Relaxed structures: Pt3Si

Films of Pt3Si with (110) faces were cut to different thicknesses. Each has the bulk's composition, and bare surfaces. The in-plane lattice was held at the bulk's, and all atoms relaxed.

The (110) surface of Pt3Si (C2/m), 4.5 Å film, relaxed in r2SCAN:
8
Lattice="5.3889 0.024 0 -2.6365 4.8205 0 0 0 15.848" pbc="T T F"
Pt 0.199 1.23 6.808
Pt 2.853 1.942 6.791
Pt 0.947 3.95 6.824
Si -1.391 3.964 7.037
Si 1.419 2.411 8.811
Pt 2.465 0.324 9.04
Pt -0.918 2.425 9.024
Pt 2.564 4.457 9.057

The (110) surface of Pt3Si (C2/m), 4.5 Å film, relaxed in PBEsol:
8
Lattice="5.3787 0 0 -2.6528 4.7871 0 0 0 15.848" pbc="T T F"
Pt 0.184 1.241 6.812
Pt 2.834 1.891 6.801
Pt 0.961 3.913 6.823
Si -1.388 3.942 7.02
Si 1.388 2.373 8.828
Pt 2.469 0.287 9.036
Pt -0.961 2.402 9.025
Pt 2.544 4.425 9.047

The (110) surface of Pt3Si (C2/m), 9.1 Å film, relaxed in r2SCAN:
16
Lattice="5.3889 0.024 0 -2.6365 4.8205 0 0 0 20.3847" pbc="T T F"
Pt 0.14 1.16 6.606
Pt 2.779 1.831 6.821
Si -1.475 3.892 6.839
Pt 0.881 3.95 6.91
Si 1.62 2.487 8.798
Pt -0.718 2.498 8.894
Pt 2.744 4.634 8.954
Pt 2.689 0.388 9.388
Pt 2.641 2.721 10.996
Pt -0.051 3.295 11.43
Pt 0.658 0.587 11.491
Si 3.71 0.622 11.587
Si -1.221 4.013 13.546
Pt 1.812 3.979 13.474
Pt 2.55 1.278 13.563
Pt -0.2 1.925 13.779

The (110) surface of Pt3Si (C2/m), 9.1 Å film, relaxed in PBEsol:
16
Lattice="5.3787 0 0 -2.6528 4.7871 0 0 0 20.3847" pbc="T T F"
Pt 0.085 1.178 6.635
Si -1.513 3.883 6.847
Pt 2.724 1.787 6.859
Pt 0.859 3.9 6.939
Si 1.535 2.445 8.838
Pt -0.815 2.485 8.9
Pt 2.693 4.606 8.982
Pt 2.668 0.357 9.38
Pt 2.637 2.7 11.005
Pt -0.04 3.238 11.402
Pt 0.742 0.572 11.485
Si 3.771 0.611 11.546
Pt 1.793 3.943 13.446
Pt 2.581 1.27 13.526
Si -1.213 3.961 13.538
Pt -0.158 1.878 13.749

The (110) surface of Pt3Si (C2/m), 13.6 Å film, relaxed in r2SCAN:
24
Lattice="5.3889 0.024 0 -2.6365 4.8205 0 0 0 24.9213" pbc="T T F"
Pt 0.168 1.146 6.618
Pt 2.809 1.821 6.785
Si -1.449 3.877 6.828
Pt 0.909 3.94 6.878
Si 1.621 2.481 8.744
Pt -0.717 2.505 8.895
Pt 2.737 4.631 8.976
Pt 2.679 0.376 9.341
Pt 2.653 2.706 10.973
Pt 0.722 0.613 11.504
Si 3.773 0.607 11.455
Pt -0.036 3.279 11.463
Pt 1.883 4.026 13.417
Pt 2.641 1.36 13.459
Si -1.167 4.032 13.466
Pt -0.047 1.933 13.949
Pt -0.074 4.264 15.58
Pt 5.257 0.032 15.945
Pt 3.322 2.134 16.027
Si 0.984 2.159 16.177
Pt 1.696 0.7 18.043
Si 4.054 0.762 18.093
Pt -0.204 2.818 18.136
Pt 2.437 3.493 18.303

The (110) surface of Pt3Si (C2/m), 13.6 Å film, relaxed in PBEsol:
24
Lattice="5.3787 0 0 -2.6528 4.7871 0 0 0 24.9213" pbc="T T F"
Pt 0.116 1.188 6.674
Pt 2.756 1.798 6.836
Si -1.488 3.888 6.853
Pt 0.885 3.911 6.916
Si 1.521 2.448 8.788
Pt -0.83 2.5 8.925
Pt 2.664 4.612 9.024
Pt 2.633 0.355 9.351
Pt 2.611 2.693 10.999
Si 3.789 0.61 11.436
Pt 0.761 0.6 11.52
Pt -0.065 3.233 11.458
Pt 1.819 3.985 13.401
Pt 2.645 1.352 13.463
Si -1.209 3.975 13.485
Pt -0.031 1.891 13.922
Pt -0.053 4.23 15.57
Pt 2.641 4.759 15.897
Pt 3.41 2.085 15.997
Si 1.059 2.137 16.133
Pt 1.695 0.674 18.006
Si 4.068 0.697 18.068
Pt -0.177 2.787 18.086
Pt 2.464 3.397 18.247
